Relaxed structures: Ga2AlP3

In Ga2AlP3, one P atom in 18 (next to 3 Al and 1 Ga) was replaced by Si or Se. All runs used one cell of 36 atoms, in which the atoms and the lattice relaxed.

Si substituting for P (next to 3 Al and 1 Ga) in Ga2AlP3 (P63mc), 1 in 18, relaxed in PBEsol (VASP):
{"group": "P31m", "cell": {"a": 6.65, "c": 19.11}, "sites": [["Al", "1a", 0, 0, 0.0004], ["Al", "2b", "1/3", "2/3", 0.9992], ["Al", "3c", 0, 0.3383, 0.5021], ["Ga", "1a", 0, 0, 0.3329], ["Ga", "1a", 0, 0, 0.6668], ["Ga", "2b", "1/3", "2/3", 0.3323], ["Ga", "2b", "1/3", "2/3", 0.6695], ["Ga", "3c", 0, 0.3321, 0.834], ["Ga", "3c", 0, 0.335, 0.1661], ["P", "1a", 0, 0, 0.1247], ["P", "1a", 0, 0, 0.791], ["P", "2b", "1/3", "2/3", 0.1234], ["P", "2b", "1/3", "2/3", 0.4564], ["P", "2b", "1/3", "2/3", 0.7928], ["P", "3c", 0, 0.3325, 0.9575], ["P", "3c", 0, 0.3337, 0.2894], ["P", "3c", 0, 0.3363, 0.6264], ["Si", "1a", 0, 0, 0.4561]]}

Se substituting for P (next to 3 Al and 1 Ga) in Ga2AlP3 (P63mc), 1 in 18, relaxed in PBEsol (VASP):
{"group": "P31m", "cell": {"a": 6.677, "c": 19.019}, "sites": [["Al", "1a", 0, 0, 0.0001], ["Al", "2b", "1/3", "2/3", 0.9994], ["Al", "3c", 0, 0.3503, 0.5036], ["Ga", "1a", 0, 0, 0.3221], ["Ga", "1a", 0, 0, 0.6677], ["Ga", "2b", "1/3", "2/3", 0.3316], ["Ga", "2b", "1/3", "2/3", 0.6687], ["Ga", "3c", 0, 0.3329, 0.8338], ["Ga", "3c", 0, 0.3346, 0.1653], ["P", "1a", 0, 0, 0.1253], ["P", "1a", 0, 0, 0.7919], ["P", "2b", "1/3", "2/3", 0.1244], ["P", "2b", "1/3", "2/3", 0.4567], ["P", "2b", "1/3", "2/3", 0.7926], ["P", "3c", 0, 0.333, 0.9582], ["P", "3c", 0, 0.3341, 0.6265], ["P", "3c", 0, 0.3372, 0.2905], ["Se", "1a", 0, 0, 0.458]]}
